Relaxed structures: In3Al3PAs5

In In3Al3PAs5, one Al atom in 6 (next to 3 As and 1 P) was replaced by Mg, Si or Zn. All runs used one cell of 24 atoms, in which the atoms and the lattice relaxed.

In3Al3PAs5 (Pm), relaxed in r2SCAN:
{"group": "Pm", "cell": {"a": 7.164, "b": 4.136, "c": 10.163, "beta": 90.02}, "sites": [["Al", "1a", 0.0037, 0, 0.7481], ["Al", "1a", 0.6659, 0, 0.0746], ["Al", "1b", 0.4958, 0.5, 0.7527], ["As", "1a", 0.6635, 0, 0.3165], ["As", "1a", 0.9865, 0, 0.9895], ["As", "1b", 0.1694, 0.5, 0.3364], ["As", "1b", 0.514, 0.5, 0.9939], ["As", "1b", 0.8312, 0.5, 0.6759], ["In", "1a", 0.3378, 0, 0.431], ["In", "1b", 0.1686, 0.5, 0.0795], ["In", "1b", 0.829, 0.5, 0.4168], ["P", "1a", 0.3347, 0, 0.6849]]}

In3Al3PAs5 (Pm), relaxed in PBEsol:
{"group": "Pm", "cell": {"a": 7.146, "b": 4.129, "c": 10.13, "beta": 90.04}, "sites": [["Al", "1a", 0.0042, 0, 0.7475], ["Al", "1a", 0.6657, 0, 0.0747], ["Al", "1b", 0.4955, 0.5, 0.752], ["As", "1a", 0.6632, 0, 0.3171], ["As", "1a", 0.987, 0, 0.9897], ["As", "1b", 0.1695, 0.5, 0.3365], ["As", "1b", 0.5137, 0.5, 0.9939], ["As", "1b", 0.8312, 0.5, 0.6759], ["In", "1a", 0.3375, 0, 0.4314], ["In", "1b", 0.1688, 0.5, 0.0796], ["In", "1b", 0.8289, 0.5, 0.4169], ["P", "1a", 0.3348, 0, 0.6847]]}

In3Al3PAs5 (Pm), relaxed in HSE06:
{"group": "Pm", "cell": {"a": 7.165, "b": 4.137, "c": 10.167, "beta": 90.01}, "sites": [["Al", "1a", 0.0039, 0, 0.7482], ["Al", "1a", 0.6659, 0, 0.0748], ["Al", "1b", 0.4956, 0.5, 0.7525], ["As", "1a", 0.6635, 0, 0.3172], ["As", "1a", 0.9868, 0, 0.9898], ["As", "1b", 0.1695, 0.5, 0.3363], ["As", "1b", 0.5136, 0.5, 0.994], ["As", "1b", 0.8312, 0.5, 0.6756], ["In", "1a", 0.3375, 0, 0.4309], ["In", "1b", 0.1686, 0.5, 0.0795], ["In", "1b", 0.8293, 0.5, 0.4168], ["P", "1a", 0.3347, 0, 0.6844]]}

Mg substituting for Al (next to 3 As and 1 P) in In3Al3PAs5 (Pm), 1 in 6, relaxed in r2SCAN:
24
Lattice="-7.2264 4.1115 -0.0122 7.2264 4.1115 0.0122 -0.0173 -4.1115 -10.2446" pbc="T T T"
As 3.513 -2.057 -10.157
As -7.123 0 -10.223
As 3.513 2.057 -10.157
As 0.086 0 -10.118
Al 3.602 2.029 -7.674
Al -3.625 2.082 -7.686
Al -0.019 0 -7.633
Mg -0.09 4.112 -7.639
P -2.432 0 -7.024
P 4.689 0 -6.999
As 1.247 -2.009 -6.899
As 1.247 2.009 -6.899
In -2.483 4.112 -4.491
In -2.452 0 -4.448
In 1.242 2.033 -4.305
In -5.984 2.078 -4.317
As -1.222 2.076 -3.456
As 6.004 2.035 -3.444
As -4.766 4.112 -3.219
As 2.432 4.112 -3.227
In -1.221 2.047 -0.836
Al -4.809 4.112 -0.765
In -1.221 6.176 -0.836
Al 2.418 4.112 -0.741

Mg substituting for Al (next to 3 As and 1 P) in In3Al3PAs5 (Pm), 1 in 6, relaxed in PBEsol:
24
Lattice="-7.1939 4.1103 -0.013 7.1939 4.1103 0.013 -0.0185 -4.1103 -10.2084" pbc="T T T"
As -7.099 0 -10.184
As 3.501 -2.057 -10.12
As 0.079 0 -10.083
As 3.501 2.057 -10.12
Al -3.607 2.076 -7.654
Al -0.02 0 -7.598
Al 3.587 2.034 -7.641
Mg -0.097 4.11 -7.601
P -2.422 0 -6.998
P 4.659 0 -6.976
As 1.235 -2.014 -6.878
As 1.235 2.014 -6.878
In -2.471 4.11 -4.481
In -2.437 0 -4.434
In 1.241 2.032 -4.291
In -5.952 2.079 -4.304
As 5.973 2.033 -3.434
As -1.221 2.078 -3.447
As -4.748 4.11 -3.21
As 2.419 4.11 -3.221
In -1.209 2.047 -0.836
Al -4.783 4.11 -0.76
In -1.209 6.173 -0.836
Al 2.411 4.11 -0.738

Mg substituting for Al (next to 3 As and 1 P) in In3Al3PAs5 (Pm), 1 in 6, relaxed in HSE06:
24
Lattice="-7.2172 4.1194 -0.0171 7.2172 4.1194 0.0171 -0.0242 -4.1194 -10.2457" pbc="T T T"
As 3.502 -2.061 -10.154
As -7.126 0 -10.233
As 3.502 2.061 -10.154
As 0.076 0 -10.122
Al 3.594 2.034 -7.67
Al -3.623 2.085 -7.687
Al -0.021 0 -7.632
Mg -0.093 4.119 -7.639
P -2.433 0 -7.023
P 4.676 0 -6.994
As 1.238 -2.014 -6.896
As 1.238 2.014 -6.896
In -2.449 0 -4.453
In -2.48 4.119 -4.496
In 1.237 2.036 -4.304
In -5.98 2.083 -4.321
As -1.228 2.08 -3.456
As 5.989 2.039 -3.439
As -4.764 4.119 -3.225
As 2.425 4.119 -3.232
In -1.216 2.052 -0.836
Al -4.799 4.119 -0.769
In -1.216 6.187 -0.836
Al 2.418 4.119 -0.743

Si substituting for Al (next to 3 As and 1 P) in In3Al3PAs5 (Pm), 1 in 6, spin-polarized, relaxed in r2SCAN:
24
Lattice="-7.2207 4.128 -0.0098 7.2207 4.128 0.0098 -0.014 -4.128 -10.1116" pbc="T T T"
As 3.496 -2.062 -10.05
As 3.496 2.062 -10.05
As 0.097 0 -10.023
As 0.081 4.128 -9.933
Al -0.049 0 -7.584
Al -3.579 2.067 -7.615
Al 3.642 2.061 -7.605
Si -0.064 4.128 -7.531
As 1.218 -2.086 -6.865
P -2.416 0 -6.944
P 4.809 0 -6.932
As 1.218 2.086 -6.865
In -2.438 0 -4.369
In -2.459 4.128 -4.347
In -6.001 2.052 -4.233
In 1.22 2.076 -4.223
As -1.222 2.061 -3.398
As 5.999 2.067 -3.388
As -4.821 4.128 -3.211
As 2.437 4.128 -3.215
In -1.225 2.067 -0.784
Al 2.417 4.128 -0.762
In -1.225 6.189 -0.784
Al -4.811 4.128 -0.739

Si substituting for Al (next to 3 As and 1 P) in In3Al3PAs5 (Pm), 1 in 6, spin-polarized, relaxed in PBEsol:
24
Lattice="-7.181 4.1245 -0.0079 7.181 4.1245 0.0079 -0.0112 -4.1245 -10.0848" pbc="T T T"
As 3.477 -2.06 -10.017
As 0.093 0 -9.993
As 3.477 2.06 -10.017
As 0.077 4.125 -9.92
Al -0.059 0 -7.557
Al -3.543 2.061 -7.581
Al 3.638 2.063 -7.573
Si -0.052 4.125 -7.529
P -2.403 0 -6.92
P 4.819 0 -6.914
As 1.198 -2.085 -6.849
As 1.198 2.085 -6.849
In -2.426 0 -4.36
In -2.436 4.125 -4.338
In -5.969 2.049 -4.223
In 1.212 2.075 -4.215
As -1.22 2.057 -3.386
As 5.961 2.068 -3.378
As -4.793 4.125 -3.214
As 2.421 4.125 -3.211
In -1.221 2.068 -0.779
Al 2.403 4.125 -0.761
In -1.221 6.181 -0.779
Al -4.78 4.125 -0.74

Si substituting for Al (next to 3 As and 1 P) in In3Al3PAs5 (Pm), 1 in 6, spin-polarized, relaxed in HSE06:
24
Lattice="-7.2047 4.1372 -0.0097 7.2047 4.1372 0.0097 -0.0138 -4.1372 -10.0853" pbc="T T T"
As 3.489 -2.064 -10.025
As 0.092 0 -10.002
As 3.489 2.064 -10.025
As 0.076 4.137 -9.902
Al -0.045 0 -7.562
Al -3.569 2.083 -7.587
Al 3.636 2.054 -7.578
Si -0.047 4.137 -7.489
P -2.416 0 -6.931
P 4.801 0 -6.912
As 1.213 -2.068 -6.849
As 1.213 2.068 -6.849
In -2.435 0 -4.366
In -2.448 4.137 -4.336
In -5.988 2.064 -4.226
In 1.217 2.073 -4.216
As -1.223 2.062 -3.39
As 5.981 2.076 -3.38
As -4.808 4.137 -3.206
As 2.424 4.137 -3.223
In -1.219 2.069 -0.777
Al 2.41 4.137 -0.767
In -1.219 6.205 -0.777
Al -4.801 4.137 -0.733

Zn substituting for Al (next to 3 As and 1 P) in In3Al3PAs5 (Pm), 1 in 6, relaxed in r2SCAN:
24
Lattice="-7.1744 4.0934 -0.0159 7.1744 4.0934 0.0159 -0.0227 -4.0934 -10.2163" pbc="T T T"
As 3.48 -2.048 -10.128
As -7.08 0 -10.089
As 0.08 0 -10.091
As 3.48 2.048 -10.128
Al 3.583 2.022 -7.655
Al -3.591 2.071 -7.671
Al -0.028 0 -7.618
Zn -0.094 4.093 -7.618
P -2.418 0 -7.006
P 4.74 0 -6.994
As 1.197 -2.061 -6.915
As 1.197 2.061 -6.915
In -2.455 4.093 -4.476
In -2.437 0 -4.439
In 1.225 2.034 -4.318
In -5.949 2.06 -4.333
As 5.96 2.034 -3.416
As -1.215 2.059 -3.432
As -4.753 4.093 -3.221
As 2.406 4.093 -3.221
In -1.205 2.023 -0.818
Al -4.786 4.093 -0.758
In -1.205 6.164 -0.818
Al 2.402 4.093 -0.746

Zn substituting for Al (next to 3 As and 1 P) in In3Al3PAs5 (Pm), 1 in 6, relaxed in PBEsol:
24
Lattice="-7.1375 4.0897 -0.0152 7.1375 4.0897 0.0152 -0.0217 -4.0897 -10.182" pbc="T T T"
As 3.466 -2.046 -10.092
As 0.073 0 -10.056
As 3.466 2.046 -10.092
As -7.05 0 -10.041
Al -0.024 0 -7.583
Al 3.567 2.021 -7.622
Al -3.57 2.068 -7.637
Zn -0.096 4.09 -7.583
P -2.406 0 -6.983
P 4.723 0 -6.974
As 1.181 -2.072 -6.9
As 1.181 2.072 -6.9
In -2.439 4.09 -4.466
In -2.421 0 -4.429
In 1.223 2.032 -4.31
In -5.914 2.058 -4.326
As 5.926 2.032 -3.405
As -1.211 2.058 -3.42
As -4.732 4.09 -3.215
As 2.391 4.09 -3.216
In -1.192 2.02 -0.816
Al -4.761 4.09 -0.754
In -1.192 6.16 -0.816
Al 2.392 4.09 -0.744
